Relaxed structures: Ge

One point defect at a time was put into pure Ge: Ge vacancy (site 1 of 2); Ge vacancy (site 2 of 2); Li interstitial. The perfect cell has 32 atoms. Its lattice was held, and the atoms relaxed.

A neutral Ge vacancy (site 1 of 2) in Ge (P63/mmc), 32-atom cell, relaxed in r2SCAN (VASP):
{"group": "P3m1", "cell": {"a": 8.009, "c": 13.145}, "sites": [["Ge", "1a", 0, 0, 0.1574], ["Ge", "1a", 0, 0, 0.3463], ["Ge", "1b", "1/3", "2/3", 0.0946], ["Ge", "1b", "1/3", "2/3", 0.5664], ["Ge", "1b", "1/3", "2/3", 0.9075], ["Ge", "1c", "2/3", "1/3", 0.6549], ["Ge", "1c", "2/3", "1/3", 0.8441], ["Ge", "3d", 0.0004, 0.5002, 0.1606], ["Ge", "3d", 0.0097, 0.5048, 0.3508], ["Ge", "3d", 0.1682, 0.3364, 0.8418], ["Ge", "3d", 0.1713, 0.3427, 0.6502], ["Ge", "3d", 0.3312, 0.1656, 0.5948], ["Ge", "3d", 0.3327, 0.1663, 0.9056], ["Ge", "3d", 0.3329, 0.1665, 0.0946], ["Ge", "3d", 0.3333, 0.1667, 0.4089]]}

A neutral Ge vacancy (site 2 of 2) in Ge (P63/mmc), 32-atom cell, relaxed in r2SCAN (VASP):
{"group": "P3m1", "cell": {"a": 8.009, "c": 13.145}, "sites": [["Ge", "1a", 0, 0, 0.1819], ["Ge", "1b", "1/3", "2/3", 0.0917], ["Ge", "1b", "1/3", "2/3", 0.4065], ["Ge", "1b", "1/3", "2/3", 0.5936], ["Ge", "1b", "1/3", "2/3", 0.905], ["Ge", "1c", "2/3", "1/3", 0.6543], ["Ge", "1c", "2/3", "1/3", 0.8479], ["Ge", "3d", 0, 0.5, 0.1541], ["Ge", "3d", 0.0017, 0.5009, 0.3418], ["Ge", "3d", 0.1659, 0.3317, 0.6548], ["Ge", "3d", 0.166, 0.332, 0.8442], ["Ge", "3d", 0.3242, 0.1621, 0.099], ["Ge", "3d", 0.325, 0.1625, 0.3996], ["Ge", "3d", 0.3303, 0.1652, 0.9099], ["Ge", "3d", 0.3315, 0.1657, 0.5883]]}

A neutral Li interstitial in Ge (P63/mmc), 32-atom cell, relaxed in r2SCAN (VASP):
{"group": "P-6m2", "cell": {"a": 8.009, "c": 13.145}, "sites": [["Ge", "2g", 0, 0, 0.0941], ["Ge", "2h", "1/3", "2/3", 0.1526], ["Ge", "2h", "1/3", "2/3", 0.3385], ["Ge", "2i", "2/3", "1/3", 0.4062], ["Ge", "6n", 0.1692, 0.3384, 0.4042], ["Ge", "6n", 0.3326, 0.1663, 0.1562], ["Ge", "6n", 0.3348, 0.1674, 0.3424], ["Ge", "6n", 0.5009, 0.0017, 0.0942], ["Li", "1b", 0, 0, 0.5]]}
